Relaxed structures: Cd2SSe

One point defect at a time was put into Cd2SSe: S vacancy; Se vacancy; H interstitial. The perfect cell has 28 atoms. Its lattice was held, and the atoms relaxed.

A neutral S vacancy in Cd2SSe (R-3m), 28-atom cell, relaxed in r2SCAN (VASP):
{"group": "R-3", "cell": {"a": 10.44, "c": 19.332}, "sites": [["Cd", "6c", 0, 0, 0.2517], ["Cd", "18f", 0.0457, 0.8096, 0.414], ["Cd", "18f", 0.0553, 0.7957, 0.9167], ["S", "18f", 0.0469, 0.8064, 0.6668], ["Se", "3b", 0, 0, 0.5], ["Se", "18f", 0.0512, 0.8178, 0.1605]]}

A neutral S vacancy in Cd2SSe (R-3m), 28-atom cell, relaxed in PBEsol (VASP):
{"group": "R-3", "cell": {"a": 10.329, "c": 19.168}, "sites": [["Cd", "6c", 0, 0, 0.2481], ["Cd", "18f", 0.0462, 0.2364, 0.914], ["Cd", "18f", 0.0562, 0.261, 0.4169], ["S", "18f", 0.0467, 0.2405, 0.1666], ["Se", "3a", 0, 0, 0], ["Se", "18f", 0.0514, 0.2329, 0.66]]}

A neutral Se vacancy in Cd2SSe (R-3m), 28-atom cell, relaxed in r2SCAN (VASP):
{"group": "R-3", "cell": {"a": 10.44, "c": 19.332}, "sites": [["Cd", "6c", 0, 0, 0.2469], ["Cd", "18f", 0.0457, 0.8094, 0.4197], ["Cd", "18f", 0.0527, 0.7992, 0.9097], ["S", "3b", 0, 0, 0.5], ["S", "18f", 0.0502, 0.8177, 0.1623], ["Se", "18f", 0.0508, 0.8063, 0.6667]]}

A neutral H interstitial in Cd2SSe (R-3m), 28-atom cell, relaxed in r2SCAN (VASP):
29
Lattice="-5.919 1.1391 6.4441 -3.946 -4.5565 -6.4441 1.973 -5.6956 6.4441" pbc="T T T"
Cd -3.784 -4.468 -1.648
Se -6.001 -3.514 -0.175
Se -3.937 -6.806 -0.06
Se -0.062 -0.019 0.043
Se -1.938 -3.357 0.082
Cd -4.232 -2.411 1.531
Cd -3.981 -8.998 1.646
Cd -5.898 -5.706 1.629
Cd -1.961 -5.686 1.646
Cd 0.265 -2.353 1.596
Cd -7.944 -2.278 1.618
H -2.037 -1.633 2.073
S -5.962 -7.958 3.189
S -1.984 -7.943 3.208
S -7.861 -4.518 3.2
S -3.939 -4.534 3.179
S 0.021 -4.53 3.199
S -5.968 -1.162 3.178
S -1.969 -1.066 3.305
Cd -3.967 -6.829 4.742
Cd -1.925 -3.501 4.743
Cd -4.149 0.019 4.729
Cd -7.888 -6.832 4.771
Cd -0.033 -6.831 4.762
Cd -5.903 -3.424 4.769
Se -3.882 -2.316 6.338
Se -5.919 -5.704 6.418
Se -1.972 -5.74 6.473
Cd -3.952 -4.566 8.069

A neutral H interstitial in Cd2SSe (R-3m), 28-atom cell, relaxed in PBEsol (VASP):
29
Lattice="-5.8562 1.127 6.3894 -3.9041 -4.5081 -6.3894 1.9521 -5.6351 6.3894" pbc="T T T"
Cd -3.741 -4.421 -1.629
Se -5.943 -3.484 -0.191
Se -3.892 -6.736 -0.055
Se -0.062 -0.023 0.039
Se -1.915 -3.309 0.102
Cd -4.2 -2.381 1.515
Cd -3.938 -8.921 1.64
Cd -5.831 -5.64 1.62
Cd -1.941 -5.626 1.64
Cd -7.862 -2.256 1.601
Cd 0.269 -2.316 1.597
H -2.034 -1.681 2.04
S -5.916 -1.149 3.147
S -5.899 -7.869 3.161
S -1.963 -7.857 3.18
S -7.768 -4.459 3.183
S -3.895 -4.478 3.157
S 0.026 -4.479 3.174
S -1.942 -1.049 3.269
Cd -7.8 -6.763 4.73
Cd -3.924 -6.752 4.698
Cd -0.036 -6.759 4.719
Cd -5.84 -3.379 4.734
Cd -1.899 -3.449 4.694
Cd -4.104 0.008 4.67
Se -3.835 -2.288 6.282
Se -1.953 -5.675 6.417
Se -5.856 -5.641 6.366
Cd -3.91 -4.51 8.002
